Relaxed structures: TiB

In TiB, every Ti atom was replaced by Zr or Ta. Each began in the structure of TiB, and the atoms and the lattice relaxed within its symmetry.

TiB (Pnma), relaxed in r2SCAN (our DFT code):
{"group": "Pnma", "cell": {"a": 6.104, "b": 3.047, "c": 4.556}, "sites": [["B", "4c", 0.0301, 0.25, 0.5996], ["Ti", "4c", 0.1776, 0.25, 0.1225]]}

TiB (Pnma), relaxed in MS-B86bl (VASP):
{"group": "Pnma", "cell": {"a": 6.131, "b": 3.055, "c": 4.567}, "sites": [["B", "4c", 0.0303, 0.25, 0.6002], ["Ti", "4c", 0.1772, 0.25, 0.1221]]}

TiB (Pnma), relaxed in r2SCAN+SOC (our DFT code):
{"group": "Pnma", "cell": {"a": 6.104, "b": 3.047, "c": 4.556}, "sites": [["B", "4c", 0.0301, 0.25, 0.5996], ["Ti", "4c", 0.1776, 0.25, 0.1225]]}

TiB (Pnma), relaxed in HSE06 (our DFT code):
{"group": "Pnma", "cell": {"a": 6.074, "b": 3.035, "c": 4.533}, "sites": [["B", "4c", 0.0301, 0.25, 0.6011], ["Ti", "4c", 0.1779, 0.25, 0.1227]]}

TiB (Pnma), relaxed in optB88-vdW (CP2K):
{"group": "Pnma", "cell": {"a": 6.119, "b": 3.048, "c": 4.568}, "sites": [["B", "4c", 0.0301, 0.25, 0.5983], ["Ti", "4c", 0.177, 0.25, 0.1216]]}

ZrB (Pnma), relaxed in r2SCAN (our DFT code):
{"group": "Pnma", "cell": {"a": 6.624, "b": 3.253, "c": 5.044}, "sites": [["B", "4c", 0.0274, 0.25, 0.5881], ["Zr", "4c", 0.1776, 0.25, 0.1279]]}

ZrB (Pnma), relaxed in PBEsol (our DFT code):
{"group": "Pnma", "cell": {"a": 6.55, "b": 3.228, "c": 5.002}, "sites": [["B", "4c", 0.027, 0.25, 0.5879], ["Zr", "4c", 0.1768, 0.25, 0.1271]]}

ZrB (Pnma), relaxed in MS-B86bl (VASP):
{"group": "Pnma", "cell": {"a": 6.622, "b": 3.254, "c": 5.037}, "sites": [["B", "4c", 0.0276, 0.25, 0.5889], ["Zr", "4c", 0.1774, 0.25, 0.1273]]}

ZrB (Pnma), relaxed in r2SCAN+SOC (our DFT code):
{"group": "Pnma", "cell": {"a": 6.623, "b": 3.254, "c": 5.044}, "sites": [["B", "4c", 0.0275, 0.25, 0.5881], ["Zr", "4c", 0.1776, 0.25, 0.1279]]}

ZrB (Pnma), relaxed in HSE06 (our DFT code):
{"group": "Pnma", "cell": {"a": 6.605, "b": 3.248, "c": 5.014}, "sites": [["B", "4c", 0.0279, 0.25, 0.59], ["Zr", "4c", 0.1781, 0.25, 0.1276]]}

TaB (Pnma), relaxed in r2SCAN (our DFT code):
{"group": "Pnma", "cell": {"a": 6.108, "b": 3.166, "c": 4.651}, "sites": [["B", "4c", 0.0326, 0.25, 0.6049], ["Ta", "4c", 0.1753, 0.25, 0.1229]]}

TaB (Pnma), relaxed in PBEsol (our DFT code):
{"group": "Pnma", "cell": {"a": 6.086, "b": 3.155, "c": 4.631}, "sites": [["B", "4c", 0.0326, 0.25, 0.6052], ["Ta", "4c", 0.1754, 0.25, 0.1228]]}

TaB (Pnma), relaxed in MS-B86bl (VASP):
{"group": "Pnma", "cell": {"a": 6.111, "b": 3.164, "c": 4.643}, "sites": [["B", "4c", 0.0328, 0.25, 0.6053], ["Ta", "4c", 0.1752, 0.25, 0.1224]]}

TaB (Pnma), relaxed in r2SCAN+SOC (our DFT code):
{"group": "Pnma", "cell": {"a": 6.106, "b": 3.165, "c": 4.649}, "sites": [["B", "4c", 0.0327, 0.25, 0.605], ["Ta", "4c", 0.1752, 0.25, 0.1229]]}

TaB (Pnma), relaxed in HSE06 (our DFT code):
{"group": "Pnma", "cell": {"a": 6.101, "b": 3.163, "c": 4.643}, "sites": [["B", "4c", 0.0327, 0.25, 0.6049], ["Ta", "4c", 0.175, 0.25, 0.1227]]}

TaB (Pnma), relaxed in optB88-vdW (CP2K):
{"group": "Pnma", "cell": {"a": 6.134, "b": 3.17, "c": 4.669}, "sites": [["B", "4c", 0.0326, 0.25, 0.6043], ["Ta", "4c", 0.1751, 0.25, 0.1227]]}

ZrB (Pnma), held on the lattice of TiB, relaxed in r2SCAN (our DFT code):
{"group": "Pnma", "cell": {"a": 6.104, "b": 3.047, "c": 4.556}, "sites": [["B", "4c", 0.0284, 0.25, 0.5921], ["Zr", "4c", 0.1723, 0.25, 0.1159]]}

ZrB (Pnma), held on the lattice of TiB, relaxed in PBEsol (our DFT code):
{"group": "Pnma", "cell": {"a": 6.059, "b": 3.033, "c": 4.526}, "sites": [["B", "4c", 0.0284, 0.25, 0.592], ["Zr", "4c", 0.1716, 0.25, 0.1149]]}

ZrB (Pnma), held on the lattice of TiB, relaxed in MS-B86bl (VASP):
{"group": "Pnma", "cell": {"a": 6.131, "b": 3.055, "c": 4.567}, "sites": [["B", "4c", 0.0284, 0.25, 0.5931], ["Zr", "4c", 0.1728, 0.25, 0.1164]]}

ZrB (Pnma), held on the lattice of TiB, relaxed in r2SCAN+SOC (our DFT code):
{"group": "Pnma", "cell": {"a": 6.104, "b": 3.047, "c": 4.556}, "sites": [["B", "4c", 0.0285, 0.25, 0.5921], ["Zr", "4c", 0.1722, 0.25, 0.1159]]}

ZrB (Pnma), held on the lattice of TiB, relaxed in HSE06 (our DFT code):
{"group": "Pnma", "cell": {"a": 6.074, "b": 3.035, "c": 4.533}, "sites": [["B", "4c", 0.0284, 0.25, 0.5929], ["Zr", "4c", 0.1727, 0.25, 0.1172]]}
